Relaxed structures: Sr2CuCrO3S

The amount of Ni in Sr2CuCrO3S was varied, by putting it in place of one Cu atom in cells of 64 and 32 atoms. In each cell the atoms and the lattice relaxed.

Sr2CuCrO3S (P4/nmm), spin-polarized, relaxed in r2SCAN:
{"group": "P4/nmm", "origin": 2, "cell": {"a": 3.898, "c": 15.416}, "sites": [["Cr", "2c", 0.25, 0.25, 0.3073], ["Cu", "2a", 0.25, 0.75, 0], ["O", "2c", 0.25, 0.25, 0.429], ["O", "4f", 0.25, 0.75, 0.289], ["S", "2c", 0.25, 0.25, 0.0909], ["Sr", "2c", 0.25, 0.25, 0.5881], ["Sr", "2c", 0.25, 0.25, 0.815]]}

Sr2CuCrO3S (P4/nmm), spin-polarized, relaxed in r2SCAN+rVV10:
{"group": "P4/nmm", "origin": 2, "cell": {"a": 3.887, "c": 15.31}, "sites": [["Cr", "2c", 0.25, 0.25, 0.3065], ["Cu", "2a", 0.25, 0.75, 0], ["O", "2c", 0.25, 0.25, 0.4289], ["O", "4f", 0.25, 0.75, 0.2883], ["S", "2c", 0.25, 0.25, 0.0913], ["Sr", "2c", 0.25, 0.25, 0.5882], ["Sr", "2c", 0.25, 0.25, 0.8158]]}

Ni substituting for Cu in Sr2CuCrO3S (P4/nmm), 12.5% Ni, spin-polarized, relaxed in r2SCAN:
{"group": "I-4m2", "cell": {"a": 7.792, "c": 30.828}, "sites": [["Cr", "8i", 0, 0.25, 0.1536], ["Cr", "8i", 0, 0.25, 0.6537], ["Cu", "2b", 0, 0, 0.5], ["Cu", "4f", 0, 0.5, 0.0013], ["Cu", "8g", 0.2499, 0.2499, 0], ["Ni", "2a", 0, 0, 0], ["O", "4e", 0, 0, 0.1444], ["O", "4e", 0, 0, 0.3556], ["O", "4f", 0, 0.5, 0.1443], ["O", "4f", 0, 0.5, 0.6445], ["O", "8i", 0, 0.2498, 0.7145], ["O", "8i", 0, 0.2502, 0.2145], ["O", "16j", 0.2499, 0.25, 0.3556], ["S", "8i", 0, 0.2466, 0.0447], ["S", "8i", 0, 0.2503, 0.5454], ["Sr", "8i", 0, 0.25, 0.7941], ["Sr", "8i", 0, 0.25, 0.4075], ["Sr", "8i", 0, 0.25, 0.294], ["Sr", "8i", 0, 0.2501, 0.9076]]}

Ni substituting for Cu in Sr2CuCrO3S (P4/nmm), 12.5% Ni, spin-polarized, relaxed in PBEsol:
{"group": "I-4m2", "cell": {"a": 7.707, "c": 30.338}, "sites": [["Cr", "8i", 0, 0.25, 0.1527], ["Cr", "8i", 0, 0.2501, 0.6528], ["Cu", "2b", 0, 0, 0.5], ["Cu", "4f", 0, 0.5, 0.0014], ["Cu", "8g", 0.2464, 0.2464, 0], ["Ni", "2a", 0, 0, 0], ["O", "4e", 0, 0, 0.1439], ["O", "4e", 0, 0, 0.3562], ["O", "4f", 0, 0.5, 0.1439], ["O", "4f", 0, 0.5, 0.6439], ["O", "8i", 0, 0.2498, 0.7143], ["O", "8i", 0, 0.2501, 0.2142], ["O", "16j", 0.2498, 0.2501, 0.6439], ["S", "8i", 0, 0.2471, 0.0456], ["S", "8i", 0, 0.2505, 0.5452], ["Sr", "8i", 0, 0.2485, 0.91], ["Sr", "8i", 0, 0.2498, 0.7946], ["Sr", "8i", 0, 0.2501, 0.2945], ["Sr", "8i", 0, 0.2511, 0.4097]]}

Ni substituting for Cu in Sr2CuCrO3S (P4/nmm), 12.5% Ni, spin-polarized, relaxed in r2SCAN+rVV10:
{"group": "I-4m2", "cell": {"a": 7.769, "c": 30.612}, "sites": [["Cr", "8i", 0, 0.25, 0.1531], ["Cr", "8i", 0, 0.25, 0.6532], ["Cu", "2b", 0, 0, 0.5], ["Cu", "4f", 0, 0.5, 0.0012], ["Cu", "8g", 0.2498, 0.2498, 0], ["Ni", "2a", 0, 0, 0], ["O", "4e", 0, 0, 0.1441], ["O", "4e", 0, 0, 0.3559], ["O", "4f", 0, 0.5, 0.1439], ["O", "4f", 0, 0.5, 0.6442], ["O", "8i", 0, 0.2498, 0.7145], ["O", "8i", 0, 0.2502, 0.2144], ["O", "16j", 0.2499, 0.25, 0.3559], ["S", "8i", 0, 0.2466, 0.0449], ["S", "8i", 0, 0.2503, 0.5455], ["Sr", "8i", 0, 0.25, 0.7942], ["Sr", "8i", 0, 0.25, 0.2941], ["Sr", "8i", 0, 0.2501, 0.908], ["Sr", "8i", 0, 0.2501, 0.4079]]}

Ni substituting for Cu in Sr2CuCrO3S (P4/nmm), 25% Ni, spin-polarized, relaxed in r2SCAN:
{"group": "I-42m", "cell": {"a": 5.506, "c": 30.831}, "sites": [["Cr", "8i", 0.25, 0.25, 0.1536], ["Cu", "2b", 0, 0, 0.5], ["Cu", "4c", 0, 0.5, 0], ["Ni", "2a", 0, 0, 0], ["O", "4e", 0, 0, 0.1444], ["O", "4e", 0, 0, 0.3557], ["O", "8h", 0, 0.5, 0.1444], ["O", "8i", 0.25, 0.25, 0.7145], ["S", "8i", 0.2467, 0.2467, 0.0447], ["Sr", "8i", 0.2498, 0.2498, 0.4076], ["Sr", "8i", 0.25, 0.25, 0.294]]}

Ni substituting for Cu in Sr2CuCrO3S (P4/nmm), 25% Ni, spin-polarized, relaxed in PBEsol:
{"group": "I-42m", "cell": {"a": 5.442, "c": 30.231}, "sites": [["Cr", "8i", 0.2499, 0.2499, 0.6523], ["Cu", "2b", 0, 0, 0.5], ["Cu", "4c", 0, 0.5, 0], ["Ni", "2a", 0, 0, 0], ["O", "4e", 0, 0, 0.1437], ["O", "4e", 0, 0, 0.3563], ["O", "8h", 0, 0.5, 0.1437], ["O", "8i", 0.2498, 0.2498, 0.214], ["S", "8i", 0.2471, 0.2471, 0.045], ["Sr", "8i", 0.2497, 0.2497, 0.9108], ["Sr", "8i", 0.2499, 0.2499, 0.7947]]}

Ni substituting for Cu in Sr2CuCrO3S (P4/nmm), 25% Ni, spin-polarized, relaxed in r2SCAN+rVV10:
{"group": "I-42m", "cell": {"a": 5.49, "c": 30.613}, "sites": [["Cr", "8i", 0.25, 0.25, 0.1532], ["Cu", "2b", 0, 0, 0.5], ["Cu", "4c", 0, 0.5, 0], ["Ni", "2a", 0, 0, 0], ["O", "4e", 0, 0, 0.144], ["O", "4e", 0, 0, 0.356], ["O", "8h", 0, 0.5, 0.144], ["O", "8i", 0.25, 0.25, 0.7144], ["S", "8i", 0.2468, 0.2468, 0.0448], ["Sr", "8i", 0.2498, 0.2498, 0.408], ["Sr", "8i", 0.25, 0.25, 0.2941]]}
